Orthorhombic NbTiSe4 from first principles

This crystal was built from NbWO4 (Pmn21; itself made from NbO2 by substitution) by replacing W by Ti, then replacing O by Se.

Structure relaxed by r2SCAN in the program VASP. Relaxed separately: PBEsol (VASP) and the machine-learned potential MACE-MPA-0.

Computing times, on virtual CPUs of a shared server
Method | k-points | One run
r2SCAN (VASP) | 9×3×6 | not given
r2SCAN (GPAW) | 9×3×6 | 8.3 min on 8 CPUs
PBEsol (VASP) | 9×3×6 | not given
LAK (VASP) | 9×3×6 | not given
MACE-MPA-0 | n/a | under 1 s on 1 CPU
One run is the wall time to compute the 12-atom cell from scratch, at fixed geometry with those k-points, plus any analysis of its bands, orbitals and charges, which differs between methods.

The density of states is a broadened average over interpolated bands, and can be 20% or more from the value at the Fermi level itself. The orbitals' densities at the program's own Fermi level add up to more than the r2SCAN density of states. Two such values in three are over 10% too low, and some by half.

data_NbTiSe4
_symmetry_space_group_name_H-M 'Pmn21'
_symmetry_Int_Tables_number 31
_cell_length_a 3.53
_cell_length_b 13.009
_cell_length_c 5.81
_cell_angle_alpha 90
_cell_angle_beta 90
_cell_angle_gamma 90
loop_
_atom_site_label
_atom_site_fract_x
_atom_site_fract_y
_atom_site_fract_z
Se1 0 0.2061 0.2397
Se2 0 0.703 0.2465
Se3 0 0.0434 0.7649
Se4 0 0.547 0.7497
Nb1 0 0.8722 0.0038
Ti1 0 0.3785 0.9954

At 0 K, MACE-MPA-0 finds no imaginary vibration in a supercell of 24 atoms.

Property | r2SCAN | PBEsol | MACE-MPA-0
Formation energy (eV/atom) | −0.988 | −0.856 | −0.820
Volume per atom (Å³) | 22.23 | 20.98 | 22.06
Bulk modulus (GPa) | n/a | n/a | 51
Density of states within 0.4 eV of E_F (states/eV per atom) | 0.50 | 0.54 | n/a

It has no band gap in r2SCAN, and the states at the Fermi level are mainly Nb d and Ti d.

A sample of this composition has been made, with a cell that fits P-3m1 (Hotje et al., 2005).